Relaxed structures: Sc19SbGe12

A second Sb atom was put on Sc sites at different distances from the first, in Sb-doped Sc5Ge3. All runs used one cell of 32 atoms, in which the atoms and the lattice relaxed.

Sc19SbGe12 (P312), relaxed in r2SCAN:
{"group": "P312", "cell": {"a": 7.996, "c": 11.697}, "sites": [["Ge", "6l", 0.002, 0.3937, 0.3754], ["Ge", "6l", 0.3945, 0.0149, 0.8693], ["Sb", "1c", "1/3", "2/3", 0], ["Sc", "1d", "1/3", "2/3", 0.5], ["Sc", "1e", "2/3", "1/3", 0], ["Sc", "1f", "2/3", "1/3", 0.5], ["Sc", "2h", "1/3", "2/3", 0.2431], ["Sc", "2i", "2/3", "1/3", 0.2523], ["Sc", "6l", 0.0005, 0.2428, 0.627], ["Sc", "6l", 0.0035, 0.2465, 0.1221]]}

Sc19SbGe12 (P312), relaxed in PBEsol:
{"group": "P312", "cell": {"a": 7.933, "c": 11.536}, "sites": [["Ge", "6l", 0.0019, 0.3949, 0.3753], ["Ge", "6l", 0.396, 0.0142, 0.8694], ["Sb", "1c", "1/3", "2/3", 0], ["Sc", "1d", "1/3", "2/3", 0.5], ["Sc", "1e", "2/3", "1/3", 0], ["Sc", "1f", "2/3", "1/3", 0.5], ["Sc", "2h", "1/3", "2/3", 0.2439], ["Sc", "2i", "2/3", "1/3", 0.2528], ["Sc", "6l", 0.0006, 0.2423, 0.6267], ["Sc", "6l", 0.0033, 0.2454, 0.1223]]}

Sc19SbGe12 (P312), relaxed in r2SCAN+SOC:
{"group": "P312", "cell": {"a": 7.996, "c": 11.696}, "sites": [["Ge", "6l", 0.0021, 0.3937, 0.3754], ["Ge", "6l", 0.3945, 0.0151, 0.8692], ["Sb", "1c", "1/3", "2/3", 0], ["Sc", "1d", "1/3", "2/3", 0.5], ["Sc", "1e", "2/3", "1/3", 0], ["Sc", "1f", "2/3", "1/3", 0.5], ["Sc", "2h", "1/3", "2/3", 0.243], ["Sc", "2i", "2/3", "1/3", 0.2524], ["Sc", "6l", 0.0004, 0.2428, 0.627], ["Sc", "6l", 0.0036, 0.2467, 0.122]]}

Sc9SbGe6 (P-6), close pair, relaxed in r2SCAN:
{"group": "P-6", "cell": {"a": 8.02, "c": 11.777}, "sites": [["Ge", "3j", 0.0617, 0.6996, 0], ["Ge", "3k", 0.0582, 0.7272, 0.5], ["Ge", "6l", 0.0603, 0.347, 0.2589], ["Sb", "2g", 0, 0, 0.1342], ["Sc", "2g", 0, 0, 0.3757], ["Sc", "2h", "1/3", "2/3", 0.1281], ["Sc", "2h", "1/3", "2/3", 0.3783], ["Sc", "3j", 0.4022, 0.0826, 0], ["Sc", "3k", 0.4219, 0.0901, 0.5], ["Sc", "6l", 0.4175, 0.3285, 0.2447]]}

Sc9SbGe6 (P-6), close pair, relaxed in PBEsol:
{"group": "P-6", "cell": {"a": 7.954, "c": 11.614}, "sites": [["Ge", "3j", 0.064, 0.7043, 0], ["Ge", "3k", 0.0594, 0.7281, 0.5], ["Ge", "6l", 0.0619, 0.3468, 0.2587], ["Sb", "2g", 0, 0, 0.1336], ["Sc", "2g", 0, 0, 0.3759], ["Sc", "2h", "1/3", "2/3", 0.1285], ["Sc", "2h", "1/3", "2/3", 0.3787], ["Sc", "3j", 0.4068, 0.0848, 0], ["Sc", "3k", 0.4225, 0.0907, 0.5], ["Sc", "6l", 0.4187, 0.3288, 0.2452]]}

Sc9SbGe6 (P1), middle pair, relaxed in r2SCAN:
32
Lattice="8.0417 -0.0222 -0.0992 -4.0403 6.9586 0.1039 -0.1436 0.0906 11.7148" pbc="T T T"
Sc 3.94 2.342 0.011
Sb -0.141 4.899 0.098
Sc 2.799 5.262 1.203
Sc 6.952 1.789 1.397
Ge 5.299 4.278 1.517
Sc -2.08 6.961 1.534
Ge 4.847 0.17 1.647
Ge 1.53 2.638 1.551
Sc 3.916 2.364 2.95
Sc -0.099 4.66 2.915
Sc 4.923 5.268 4.327
Sc 0.916 1.722 4.376
Ge 2.342 4.255 4.405
Sc 1.962 6.961 4.388
Ge -1.633 2.758 4.451
Ge -0.934 6.962 4.579
Sc 3.951 2.425 5.855
Sc -0.071 4.569 5.921
Ge 0.744 6.941 7.063
Sc -1.036 1.745 7.334
Sc 2.966 5.217 7.272
Ge 1.513 2.739 7.419
Sc -2.12 6.973 7.424
Ge -2.49 4.265 7.456
Sc 4.116 2.053 8.775
Sc 0.001 4.903 9
Ge 2.489 4.046 9.958
Sb 2.429 6.935 9.957
Ge 2.777 0.204 10.238
Sc 4.88 5.225 10.239
Sc 0.805 1.901 10.345
Ge -1.705 2.827 10.398

Sc9SbGe6 (P1), middle pair, relaxed in PBEsol:
32
Lattice="7.9604 -0.019 -0.0579 -3.9966 6.9052 0.0786 -0.0843 0.0836 11.5296" pbc="T T T"
Sc 3.911 2.318 0.014
Sb -0.091 4.732 0.094
Sc 2.834 5.248 1.274
Sc 1.943 0.013 1.415
Sc 6.912 1.745 1.384
Ge 1.558 2.639 1.54
Ge 5.328 4.239 1.477
Ge 4.785 0.143 1.626
Sc 3.939 2.36 2.914
Sc -0.067 4.617 2.878
Sc 0.939 1.708 4.312
Ge 2.355 4.223 4.32
Sc 2 6.914 4.323
Ge -1.59 2.744 4.369
Sc -3.044 5.259 4.355
Ge -0.865 6.917 4.477
Sc 3.936 2.421 5.776
Sc -0.033 4.531 5.822
Ge 0.759 6.895 6.948
Sc -0.999 1.728 7.229
Sc 2.966 5.206 7.182
Ge 1.531 2.738 7.319
Ge -2.436 4.227 7.329
Sc -2.077 6.924 7.302
Sc 4.068 2.037 8.639
Sc 0.011 4.853 8.829
Ge 2.47 4.018 9.842
Sb 2.351 6.895 9.896
Ge 2.811 0.176 10.115
Ge 6.287 2.807 10.095
Sc 4.844 5.216 10.091
Sc 0.824 1.847 10.168

Sc9SbGe6 (P-31m), far pair, relaxed in r2SCAN:
{"group": "P-31m", "cell": {"a": 8.056, "c": 11.648}, "sites": [["Ge", "6k", 0, 0.3783, 0.8598], ["Ge", "6k", 0, 0.3931, 0.3766], ["Sb", "2c", "1/3", "2/3", 0], ["Sc", "2d", "1/3", "2/3", 0.5], ["Sc", "4h", "1/3", "2/3", 0.2444], ["Sc", "6k", 0, 0.2438, 0.6268], ["Sc", "6k", 0, 0.2472, 0.1208]]}

Sc9SbGe6 (P-31m), far pair, relaxed in PBEsol:
{"group": "P-31m", "cell": {"a": 7.993, "c": 11.477}, "sites": [["Ge", "6k", 0, 0.3805, 0.8603], ["Ge", "6k", 0, 0.3943, 0.3763], ["Sb", "2c", "1/3", "2/3", 0], ["Sc", "2d", "1/3", "2/3", 0.5], ["Sc", "4h", "1/3", "2/3", 0.2453], ["Sc", "6k", 0, 0.2431, 0.6263], ["Sc", "6k", 0, 0.246, 0.1208]]}

Sc9SbGe6 (P-31m), far pair, relaxed in r2SCAN+SOC:
{"group": "P-31m", "cell": {"a": 8.056, "c": 11.649}, "sites": [["Ge", "6k", 0, 0.378, 0.8595], ["Ge", "6k", 0, 0.3932, 0.3767], ["Sb", "2c", "1/3", "2/3", 0], ["Sc", "2d", "1/3", "2/3", 0.5], ["Sc", "4h", "1/3", "2/3", 0.2443], ["Sc", "6k", 0, 0.2437, 0.6268], ["Sc", "6k", 0, 0.2475, 0.1208]]}
